Relaxed structures: Al2GeSiO7

In Al2GeSiO7, one Si atom in 4 was replaced by Fe, Ga or Sb. All runs used one cell of 44 atoms, in which the atoms and the lattice relaxed.

Fe substituting for Si in Al2GeSiO7 (Cm), 1 in 4, spin-polarized, relaxed in r2SCAN:
44
Lattice="-4.5226 3.9123 5.0061 -4.5226 -3.9123 5.0061 3.6733 0 9.0584" pbc="T T T"
Fe 0.657 0 1.807
Ge -2.45 0 2.891
O -0.705 0 2.876
O -2.559 -1.474 3.901
O -2.559 1.474 3.901
Al -4.215 -1.458 4.753
Al -4.215 1.458 4.753
O 2.087 0 5.5
O -0.526 -1.324 5.803
O -0.526 1.324 5.803
O -3.446 -2.559 5.895
O -3.446 2.559 5.895
O -4.203 0 5.962
Si -0.669 0 6.658
Ge 2.603 0 7.2
O -1.975 0 7.616
Ge -3.722 0 7.702
O 0.571 0 7.809
O -5.85 0 8.342
O -0.662 -2.403 8.543
O -0.662 2.403 8.543
O -3.885 -1.493 8.701
O -3.885 1.493 8.701
Al 0.834 -1.497 9.101
Al 0.834 1.497 9.101
Al -2.364 -2.425 9.351
Al -2.364 2.425 9.351
Al -5.584 -1.479 9.591
Al -5.584 1.479 9.591
O 0.749 0 10.229
O -1.912 -1.333 10.62
O -1.912 1.333 10.62
O -5.505 0 10.744
Si -2.095 0 11.45
O -3.369 0 12.435
Ge -5.137 0 12.511
O -0.851 0 12.601
O -7.018 0 13.143
O -2.001 -2.464 13.292
O -2.001 2.464 13.292
O -3.103 -1.334 15.343
O -3.103 1.334 15.343
Si -3.335 0 16.178
O -4.703 0 17.029

Fe substituting for Si in Al2GeSiO7 (Cm), 1 in 4, spin-polarized, relaxed in PBEsol:
44
Lattice="-4.4507 3.9406 4.9834 -4.4507 -3.9406 4.9834 3.7114 0 9.1044" pbc="T T T"
O -0.653 0 2.559
Ge -2.396 0 2.79
O -2.476 -1.443 3.823
O -2.476 1.443 3.823
Al -4.114 -1.458 4.722
Al -4.114 1.458 4.722
O 2.104 0 5.522
O -3.126 -2.602 5.723
O -3.126 2.602 5.723
O -0.489 -1.324 5.816
O -0.489 1.324 5.816
O -4.101 0 5.957
Si -0.631 0 6.681
Ge 2.605 0 7.244
Ge -3.676 0 7.74
O -1.911 0 7.688
O 0.646 0 7.813
O -5.782 0 8.37
O -0.632 -2.401 8.59
O -0.632 2.401 8.59
O -3.852 -1.53 8.685
O -3.852 1.53 8.685
Al 0.886 -1.53 9.135
Al 0.886 1.53 9.135
Al -2.347 -2.431 9.381
Al -2.347 2.431 9.381
Al -5.575 -1.471 9.653
Al -5.575 1.471 9.653
O 0.727 0 10.212
O -1.91 -1.349 10.677
O -1.91 1.349 10.677
O -5.259 0 10.776
Si -2.033 0 11.506
Fe -8.103 0 11.636
Ge -5.008 0 12.564
O -3.231 0 12.603
O -0.748 0 12.625
O -6.9 0 13.115
O -1.863 -2.49 13.349
O -1.863 2.49 13.349
O -2.951 -1.348 15.369
O -2.951 1.348 15.369
Si -3.187 0 16.198
O -4.553 0 17.05

Sb substituting for Si in Al2GeSiO7 (Cm), 1 in 4, spin-polarized, relaxed in r2SCAN:
44
Lattice="-4.5478 3.9532 5.0422 -4.5478 -3.9532 5.0422 3.5626 0 9.004" pbc="T T T"
Sb 0.446 0 1.638
Ge -2.447 0 2.947
O -0.695 0 3.196
O -2.599 -1.51 3.886
O -2.599 1.51 3.886
Al -4.209 -1.442 4.796
Al -4.209 1.442 4.796
O 2.041 0 5.446
O -0.542 -1.338 5.796
O -0.542 1.338 5.796
O -3.335 -2.347 6.036
O -4.336 0 5.98
O -3.335 2.347 6.036
Si -0.735 0 6.623
Ge 2.509 0 7.171
O -2.041 0 7.58
Ge -3.787 0 7.698
O 0.497 0 7.797
O -5.905 0 8.381
O -0.767 -2.449 8.505
O -0.767 2.449 8.505
O -3.956 -1.486 8.72
O -3.956 1.486 8.72
Al 0.731 -1.513 9.074
Al 0.731 1.513 9.074
Al -2.463 -2.454 9.338
Al -2.463 2.454 9.338
Al -5.647 -1.5 9.624
Al -5.647 1.5 9.624
O 0.712 0 10.21
O -1.987 -1.34 10.59
O -1.987 1.34 10.59
O -5.612 0 10.763
Si -2.189 0 11.414
O -3.467 0 12.402
Ge -5.232 0 12.516
O -0.956 0 12.568
O -7.201 0 13.13
O -2.108 -2.486 13.304
O -2.108 2.486 13.304
O -3.294 -1.337 15.35
O -3.294 1.337 15.35
Si -3.507 0 16.185
O -4.845 0 17.097

Sb substituting for Si in Al2GeSiO7 (Cm), 1 in 4, spin-polarized, relaxed in PBEsol:
44
Lattice="-4.5368 3.9674 5.0451 -4.5368 -3.9674 5.0451 3.5805 0 9.0331" pbc="T T T"
Sb 0.453 0 1.629
Ge -2.445 0 2.939
O -0.684 0 3.206
O -2.594 -1.521 3.879
O -2.594 1.521 3.879
Al -4.201 -1.449 4.798
Al -4.201 1.449 4.798
O 2.053 0 5.454
O -0.522 -1.346 5.811
O -0.522 1.346 5.811
O -3.295 -2.354 6.032
O -4.323 0 5.98
O -3.295 2.354 6.032
Si -0.726 0 6.639
Ge 2.52 0 7.19
O -2.026 0 7.618
Ge -3.787 0 7.714
O 0.518 0 7.816
O -5.876 0 8.386
O -0.757 -2.451 8.523
O -0.757 2.451 8.523
O -3.947 -1.501 8.732
O -3.947 1.501 8.732
Al 0.745 -1.522 9.095
Al 0.745 1.522 9.095
Al -2.453 -2.458 9.355
Al -2.453 2.458 9.355
Al -5.639 -1.511 9.641
Al -5.639 1.511 9.641
O 0.729 0 10.224
O -1.964 -1.35 10.617
O -1.964 1.35 10.617
O -5.58 0 10.771
Si -2.17 0 11.438
Ge -5.213 0 12.537
O -3.436 0 12.455
O -0.925 0 12.595
O -7.17 0 13.146
O -2.081 -2.496 13.336
O -2.081 2.496 13.336
O -3.252 -1.347 15.379
O -3.252 1.347 15.379
Si -3.47 0 16.212
O -4.8 0 17.149
